Relaxed structures: Ba2Zn3CdO6

In Ba2Zn3CdO6, every Ba atom was replaced by Sr or Pb. Each began in the structure of Ba2Zn3CdO6, and the atoms and the lattice relaxed within its symmetry.

Ba2Zn3CdO6 (C2), relaxed in HSE06 (our DFT code):
{"group": "C2", "cell": {"a": 5.637, "b": 10.815, "c": 5.656, "beta": 102.41}, "sites": [["Ba", "2a", 0, 0.0049, 0], ["Ba", "2b", 0, 0.5036, 0.5], ["Cd", "2b", 0, 0.814, 0.5], ["O", "2a", 0, 0.4965, 0], ["O", "2b", 0, 0.0135, 0.5], ["O", "4c", 0.2382, 0.2876, 0.7501], ["O", "4c", 0.2467, 0.2019, 0.2275], ["Zn", "2a", 0, 0.3102, 0], ["Zn", "2a", 0, 0.6858, 0], ["Zn", "2b", 0, 0.1925, 0.5]]}

Ba2Zn3CdO6 (C2), relaxed in PBEsol+D3(BJ) (VASP):
{"group": "C2", "cell": {"a": 5.558, "b": 10.721, "c": 5.577, "beta": 102.88}, "sites": [["Ba", "2a", 0, 0.0029, 0], ["Ba", "2b", 0, 0.5041, 0.5], ["Cd", "2b", 0, 0.8149, 0.5], ["O", "2a", 0, 0.497, 0], ["O", "2b", 0, 0.0141, 0.5], ["O", "4c", 0.2387, 0.2901, 0.755], ["O", "4c", 0.2446, 0.1989, 0.2297], ["Zn", "2a", 0, 0.3111, 0], ["Zn", "2a", 0, 0.6848, 0], ["Zn", "2b", 0, 0.1932, 0.5]]}

Ba2Zn3CdO6 (C2), relaxed in HISS+SOC (our DFT code):
{"group": "C2", "cell": {"a": 5.617, "b": 10.734, "c": 5.637, "beta": 102.61}, "sites": [["Ba", "2a", 0, 0.0042, 0], ["Ba", "2b", 0, 0.5037, 0.5], ["Cd", "2b", 0, 0.8141, 0.5], ["O", "2a", 0, 0.4964, 0], ["O", "2b", 0, 0.0136, 0.5], ["O", "4c", 0.2388, 0.2869, 0.7495], ["O", "4c", 0.2468, 0.2029, 0.227], ["Zn", "2a", 0, 0.3101, 0], ["Zn", "2a", 0, 0.6857, 0], ["Zn", "2b", 0, 0.1926, 0.5]]}

Ba2Zn3CdO6 (C2), relaxed in AM05 (SIESTA):
{"group": "C2", "cell": {"a": 5.61, "b": 10.848, "c": 5.628, "beta": 101.98}, "sites": [["Ba", "2a", 0, 0.0041, 0], ["Ba", "2b", 0, 0.5038, 0.5], ["Cd", "2b", 0, 0.8143, 0.5], ["O", "2a", 0, 0.4969, 0], ["O", "2b", 0, 0.0138, 0.5], ["O", "4c", 0.2375, 0.2879, 0.753], ["O", "4c", 0.2454, 0.2011, 0.2287], ["Zn", "2a", 0, 0.3103, 0], ["Zn", "2a", 0, 0.6859, 0], ["Zn", "2b", 0, 0.1928, 0.5]]}

Sr2Zn3CdO6 (C2), relaxed in PBEsol (our DFT code):
{"group": "C2", "cell": {"a": 5.451, "b": 10.703, "c": 5.473, "beta": 104.99}, "sites": [["Cd", "2b", 0, 0.8152, 0.5], ["O", "2a", 0, 0.4967, 0], ["O", "2b", 0, 0.014, 0.5], ["O", "4c", 0.238, 0.3024, 0.7558], ["O", "4c", 0.2456, 0.1874, 0.2305], ["Sr", "2a", 0, 0.0034, 0], ["Sr", "2b", 0, 0.5041, 0.5], ["Zn", "2a", 0, 0.311, 0], ["Zn", "2a", 0, 0.6836, 0], ["Zn", "2b", 0, 0.1926, 0.5]]}

Sr2Zn3CdO6 (C2), relaxed in r2SCAN (our DFT code):
{"group": "C2", "cell": {"a": 5.467, "b": 10.752, "c": 5.488, "beta": 104.8}, "sites": [["Cd", "2b", 0, 0.8154, 0.5], ["O", "2a", 0, 0.4965, 0], ["O", "2b", 0, 0.0143, 0.5], ["O", "4c", 0.2377, 0.3014, 0.7552], ["O", "4c", 0.2459, 0.1884, 0.2303], ["Sr", "2a", 0, 0.0035, 0], ["Sr", "2b", 0, 0.5041, 0.5], ["Zn", "2a", 0, 0.3106, 0], ["Zn", "2a", 0, 0.6836, 0], ["Zn", "2b", 0, 0.1925, 0.5]]}

Sr2Zn3CdO6 (C2), relaxed in HISS+SOC (our DFT code):
{"group": "C2", "cell": {"a": 5.462, "b": 10.662, "c": 5.48, "beta": 105.03}, "sites": [["Cd", "2b", 0, 0.8153, 0.5], ["O", "2a", 0, 0.4966, 0], ["O", "2b", 0, 0.0136, 0.5], ["O", "4c", 0.2389, 0.3005, 0.7545], ["O", "4c", 0.2461, 0.1895, 0.2313], ["Sr", "2a", 0, 0.004, 0], ["Sr", "2b", 0, 0.504, 0.5], ["Zn", "2a", 0, 0.3103, 0], ["Zn", "2a", 0, 0.684, 0], ["Zn", "2b", 0, 0.1924, 0.5]]}

Sr2Zn3CdO6 (C2), relaxed in AM05 (SIESTA):
{"group": "C2", "cell": {"a": 5.451, "b": 10.796, "c": 5.472, "beta": 104.78}, "sites": [["Cd", "2b", 0, 0.8154, 0.5], ["O", "2a", 0, 0.4969, 0], ["O", "2b", 0, 0.0138, 0.5], ["O", "4c", 0.2376, 0.3023, 0.7567], ["O", "4c", 0.2451, 0.1873, 0.2314], ["Sr", "2a", 0, 0.0034, 0], ["Sr", "2b", 0, 0.504, 0.5], ["Zn", "2a", 0, 0.3105, 0], ["Zn", "2a", 0, 0.6844, 0], ["Zn", "2b", 0, 0.1924, 0.5]]}

Pb2Zn3CdO6 (C2), unstable to distortion according to a learned potential, relaxed in PBEsol (our DFT code) (doubtful: two programs disagree under PBEsol):
{"group": "C2", "cell": {"a": 5.444, "b": 10.918, "c": 5.458, "beta": 103.75}, "sites": [["Cd", "2b", 0, 0.8185, 0.5], ["O", "2a", 0, 0.497, 0], ["O", "2b", 0, 0.0145, 0.5], ["O", "4c", 0.2374, 0.2911, 0.7572], ["O", "4c", 0.2449, 0.1879, 0.2319], ["Pb", "2a", 0, 0.0129, 0], ["Pb", "2b", 0, 0.5082, 0.5], ["Zn", "2a", 0, 0.314, 0], ["Zn", "2a", 0, 0.6848, 0], ["Zn", "2b", 0, 0.1919, 0.5]]}

Pb2Zn3CdO6 (C2), unstable to distortion according to a learned potential, relaxed in r2SCAN (our DFT code) (doubtful: two programs disagree under PBEsol):
{"group": "C2", "cell": {"a": 5.467, "b": 10.953, "c": 5.478, "beta": 103.5}, "sites": [["Cd", "2b", 0, 0.8185, 0.5], ["O", "2a", 0, 0.4968, 0], ["O", "2b", 0, 0.0147, 0.5], ["O", "4c", 0.237, 0.2893, 0.7566], ["O", "4c", 0.2452, 0.188, 0.2317], ["Pb", "2a", 0, 0.0152, 0], ["Pb", "2b", 0, 0.5092, 0.5], ["Zn", "2a", 0, 0.3139, 0], ["Zn", "2a", 0, 0.6853, 0], ["Zn", "2b", 0, 0.1919, 0.5]]}

Pb2Zn3CdO6 (C2), unstable to distortion according to a learned potential, relaxed in PBEsol+D3(BJ) (VASP):
{"group": "C2", "cell": {"a": 5.406, "b": 10.878, "c": 5.42, "beta": 104.3}, "sites": [["Cd", "2b", 0, 0.8191, 0.5], ["O", "2a", 0, 0.4974, 0], ["O", "2b", 0, 0.015, 0.5], ["O", "4c", 0.2379, 0.2935, 0.7598], ["O", "4c", 0.2445, 0.1866, 0.2335], ["Pb", "2a", 0, 0.0102, 0], ["Pb", "2b", 0, 0.5078, 0.5], ["Zn", "2a", 0, 0.314, 0], ["Zn", "2a", 0, 0.6839, 0], ["Zn", "2b", 0, 0.1924, 0.5]]}

Pb2Zn3CdO6 (C2), unstable to distortion according to a learned potential, relaxed in HISS+SOC (our DFT code):
{"group": "C2", "cell": {"a": 5.455, "b": 10.896, "c": 5.458, "beta": 103.64}, "sites": [["Cd", "2b", 0, 0.8189, 0.5], ["O", "2a", 0, 0.4971, 0], ["O", "2b", 0, 0.0136, 0.5], ["O", "4c", 0.2379, 0.2867, 0.7562], ["O", "4c", 0.2451, 0.1872, 0.2333], ["Pb", "2a", 0, 0.0193, 0], ["Pb", "2b", 0, 0.5114, 0.5], ["Zn", "2a", 0, 0.3148, 0], ["Zn", "2a", 0, 0.6858, 0], ["Zn", "2b", 0, 0.1913, 0.5]]}

Pb2Zn3CdO6 (C2), unstable to distortion according to a learned potential, relaxed in AM05 (SIESTA):
{"group": "C2", "cell": {"a": 5.448, "b": 10.959, "c": 5.465, "beta": 103.75}, "sites": [["Cd", "2b", 0, 0.8181, 0.5], ["O", "2a", 0, 0.4973, 0], ["O", "2b", 0, 0.0145, 0.5], ["O", "4c", 0.2372, 0.2928, 0.7579], ["O", "4c", 0.2444, 0.1883, 0.2325], ["Pb", "2a", 0, 0.0108, 0], ["Pb", "2b", 0, 0.5067, 0.5], ["Zn", "2a", 0, 0.313, 0], ["Zn", "2a", 0, 0.6852, 0], ["Zn", "2b", 0, 0.1923, 0.5]]}

Sr2Zn3CdO6 (C2), held on the lattice of Ba2Zn3CdO6, relaxed in HSE06 (our DFT code):
{"group": "C2", "cell": {"a": 5.637, "b": 10.815, "c": 5.656, "beta": 102.41}, "sites": [["Cd", "2b", 0, 0.8122, 0.5], ["O", "2a", 0, 0.4955, 0], ["O", "2b", 0, 0.0136, 0.5], ["O", "4c", 0.2319, 0.2969, 0.7434], ["O", "4c", 0.2494, 0.1937, 0.2213], ["Sr", "2a", 0, 0.0103, 0], ["Sr", "2b", 0, 0.5, 0.5], ["Zn", "2a", 0, 0.3107, 0], ["Zn", "2a", 0, 0.6842, 0], ["Zn", "2b", 0, 0.1923, 0.5]]}

Sr2Zn3CdO6 (C2), held on the lattice of Ba2Zn3CdO6, relaxed in PBEsol (our DFT code):
{"group": "C2", "cell": {"a": 5.602, "b": 10.752, "c": 5.624, "beta": 102.54}, "sites": [["Cd", "2b", 0, 0.8123, 0.5], ["O", "2a", 0, 0.4957, 0], ["O", "2b", 0, 0.014, 0.5], ["O", "4c", 0.2324, 0.2979, 0.7461], ["O", "4c", 0.2484, 0.1922, 0.222], ["Sr", "2a", 0, 0.0087, 0], ["Sr", "2b", 0, 0.5013, 0.5], ["Zn", "2a", 0, 0.3109, 0], ["Zn", "2a", 0, 0.6842, 0], ["Zn", "2b", 0, 0.1927, 0.5]]}

Sr2Zn3CdO6 (C2), held on the lattice of Ba2Zn3CdO6, relaxed in r2SCAN (our DFT code):
{"group": "C2", "cell": {"a": 5.633, "b": 10.798, "c": 5.656, "beta": 102.11}, "sites": [["Cd", "2b", 0, 0.812, 0.5], ["O", "2a", 0, 0.4952, 0], ["O", "2b", 0, 0.0144, 0.5], ["O", "4c", 0.2303, 0.2972, 0.7428], ["O", "4c", 0.2498, 0.1938, 0.2193], ["Sr", "2a", 0, 0.0089, 0], ["Sr", "2b", 0, 0.5003, 0.5], ["Zn", "2a", 0, 0.3105, 0], ["Zn", "2a", 0, 0.6838, 0], ["Zn", "2b", 0, 0.1927, 0.5]]}

Sr2Zn3CdO6 (C2), held on the lattice of Ba2Zn3CdO6, relaxed in HISS+SOC (our DFT code):
{"group": "C2", "cell": {"a": 5.616, "b": 10.735, "c": 5.636, "beta": 102.57}, "sites": [["Cd", "2b", 0, 0.8125, 0.5], ["O", "2a", 0, 0.4954, 0], ["O", "2b", 0, 0.0138, 0.5], ["O", "4c", 0.2325, 0.2962, 0.7432], ["O", "4c", 0.2499, 0.1946, 0.2213], ["Sr", "2a", 0, 0.0096, 0], ["Sr", "2b", 0, 0.5004, 0.5], ["Zn", "2a", 0, 0.3104, 0], ["Zn", "2a", 0, 0.6841, 0], ["Zn", "2b", 0, 0.1925, 0.5]]}

Sr2Zn3CdO6 (C2), held on the lattice of Ba2Zn3CdO6, relaxed in AM05 (SIESTA):
{"group": "C2", "cell": {"a": 5.61, "b": 10.848, "c": 5.628, "beta": 101.98}, "sites": [["Cd", "2b", 0, 0.8125, 0.5], ["O", "2a", 0, 0.4962, 0], ["O", "2b", 0, 0.0136, 0.5], ["O", "4c", 0.2321, 0.2971, 0.748], ["O", "4c", 0.2476, 0.1924, 0.2243], ["Sr", "2a", 0, 0.0084, 0], ["Sr", "2b", 0, 0.5019, 0.5], ["Zn", "2a", 0, 0.3106, 0], ["Zn", "2a", 0, 0.6851, 0], ["Zn", "2b", 0, 0.1927, 0.5]]}
